Relaxed structures: Sr2HfTaO6

Shear strain was applied to Sr2HfTaO6 between [001] and [110]. The strain is the decrease of the right angle between them, in hundredths of a radian. Only the atoms relaxed in the strained cells.

Sr2HfTaO6 (P4/mmm), +2.25% shear strain between [001] and [110], relaxed in PBE (Quantum ESPRESSO):
{"group": "C2/m", "cell": {"a": 5.796, "b": 5.796, "c": 8.224, "beta": 91.29}, "sites": [["Hf", "2c", 0, 0, 0.5], ["O", "4e", 0.25, 0.25, 0], ["O", "4f", 0.25, 0.25, 0.5], ["O", "4i", 0.001, 0, 0.7538], ["Sr", "4i", 0.0012, 0.5, 0.7493], ["Ta", "2a", 0, 0, 0]]}

Sr2HfTaO6 (P4/mmm), +4.5% shear strain between [001] and [110], relaxed in PBE (Quantum ESPRESSO):
{"group": "C2/m", "cell": {"a": 5.797, "b": 5.796, "c": 8.225, "beta": 92.58}, "sites": [["Hf", "2c", 0, 0, 0.5], ["O", "4e", 0.25, 0.25, 0], ["O", "4f", 0.25, 0.25, 0.5], ["O", "4i", 0.0018, 0, 0.7538], ["Sr", "4i", 0.0024, 0.5, 0.7493], ["Ta", "2a", 0, 0, 0]]}

Sr2HfTaO6 (P4/mmm), +6.75% shear strain between [001] and [110], relaxed in PBE (Quantum ESPRESSO):
{"group": "C2/m", "cell": {"a": 5.799, "b": 5.796, "c": 8.228, "beta": 93.87}, "sites": [["Hf", "2c", 0, 0, 0.5], ["O", "4e", 0.25, 0.25, 0], ["O", "4f", 0.25, 0.25, 0.5], ["O", "4i", 0.0024, 0, 0.7539], ["Sr", "4i", 0.0038, 0.5, 0.7492], ["Ta", "2a", 0, 0, 0]]}
